Tetragonal Ti2MoFe from first principles

The starting structure is a calculated one from the Alexandria database (agm001116571).

Structure relaxed by PBEsol in a DFT program. Also run on that structure: the hybrid HSE06. Relaxed separately: the machine-learned potential PET-OMat-S and r2SCAN.

Computing times, on virtual CPUs of a shared Intel Xeon server
Method | k-points | One run
PBEsol | 12×12×6 | 64 s on 1 CPU
r2SCAN | 12×12×6 | 75 s on 1 CPU
HSE06 | 11×11×6 | 3.1 min on 4 CPUs
HISS | 11×11×6 | 1.9 min on 4 CPUs
PET-OMat-S | n/a | under 1 s on 1 CPU
One run is the wall time to compute the 4-atom cell from scratch, at fixed geometry with those k-points, plus any analysis of its bands, orbitals and charges, which differs between methods.

The properties listed below are for a state with no moment on Fe. The Fermi velocity is from interpolated bands, which at times puts it 10 to 20% too low. HSE06 tends to make a metal's bands too wide and its moments too large, so a GGA is often nearer to measurement. The density of states is a broadened average over interpolated bands, and can be 20% or more from the value at the Fermi level itself.

data_Ti2MoFe
_symmetry_space_group_name_H-M 'P4/mmm'
_symmetry_Int_Tables_number 123
_cell_length_a 3.006
_cell_length_b 3.006
_cell_length_c 6.15
_cell_angle_alpha 90
_cell_angle_beta 90
_cell_angle_gamma 90
loop_
_atom_site_label
_atom_site_fract_x
_atom_site_fract_y
_atom_site_fract_z
Ti1 0 0 0.2647
Fe1 0.5 0.5 0.5
Mo1 0.5 0.5 0

Property | PBEsol | HSE06 | PET-OMat-S | r2SCAN
Formation energy (eV/atom) | −0.234 | n/a | −0.206 | −0.088
Volume per atom (Å³) | 13.89 | n/a | 14.44 | 14.23
Bulk modulus (GPa) | 196 | n/a | 174 | 190
Density of states at E_F (states/eV per atom) | 0.78 | 0.65 | n/a | 0.78
Shear modulus (GPa) | 68 | n/a | 50 | 66
Debye temperature from elasticity (K) | 421 | n/a | 367 | 416
Highest phonon at Γ (cm⁻¹) | 327 | n/a | 309 | 329
Mean Fermi velocity (10⁵ m/s) | 4.5 | 5.7 | n/a | 4.6

It has no band gap in PBEsol, and the states at the Fermi level are mainly Ti d, Mo d and Fe d. It has none in HSE06 or HISS either.

At 0 K, PBEsol finds no imaginary vibration at the zone centre.